Cs2Ag2SiC3 (Pmm2)

Cs2Ag2SiC3 was derived from CsAgC2 (P42/mmc) by replacing 25% of the C by Si in an ordered pattern.

Method
The geometry is from r2SCAN (our DFT code, 500 eV cutoff) under symmetry constraints. Single-point runs followed with the hybrid HSE06 (our DFT code). Values from PBEsol (our DFT code) follow a separate relaxation.

Computing times, on virtual CPUs of a shared AMD EPYC server
Method | k-points | One run
r2SCAN (our DFT code) | 5×5×3 | 69 s on 1 CPU
PBEsol (our DFT code) | 5×5×3 | 32 s on 1 CPU
r2SCAN+D3(BJ) (our DFT code) | 5×5×3 | 45 s on 1 CPU
HSE06 (our DFT code) | 3×3×2 | 60 s on 1 CPU
One run is the wall time to compute the 8-atom cell from scratch, at fixed geometry with those k-points, plus any analysis of its bands, orbitals and charges, which differs between methods.

The formation energy's elemental references include diamond-cubic C.

Structure
The crystal is orthorhombic (Pmm2). Its primitive cell in POSCAR format:
Cs2Ag2SiC3
1.0
5.9702 0 0
0 5.2864 0
0 0 8.5759
Si C Ag Cs
1 3 2 2
Direct
0.2394 0.5 0.5
0.963 0.5 0.5
0.4345 0.1175 0
0.4345 0.8825 0
0.4346 0.5 0
0.6256 0.5 0.5
0.9342 0 0.2329
0.9342 0 0.7671

Stability
At 0 K, r2SCAN finds no imaginary vibration at the zone centre, though PBEsol finds almost no stiffness against one strain. In r2SCAN it is unstable against its elements.

Properties
Property | r2SCAN | HSE06 | PBEsol
Band gap (eV) | 1.61 | 2.18 | 1.37
Formation energy (eV/atom) | 0.457 | n/a | 0.593
Volume per atom (Å³) | 33.83 | n/a | 32.74
Mean static permittivity | 7.1 | n/a | n/a
Harmonic-mean electron mass (m_e) | 0.578 | n/a | 0.584
Mean electronic permittivity | 3.78 | n/a | 4.18

In r2SCAN the gap is nearly direct; the valence edge is mainly C p and Si p; the conduction edge is mainly Si p and C p. Local-orbital PBEsol+D3(BJ) in the program SIESTA disagrees on the volume per atom, giving 30.12 Å³.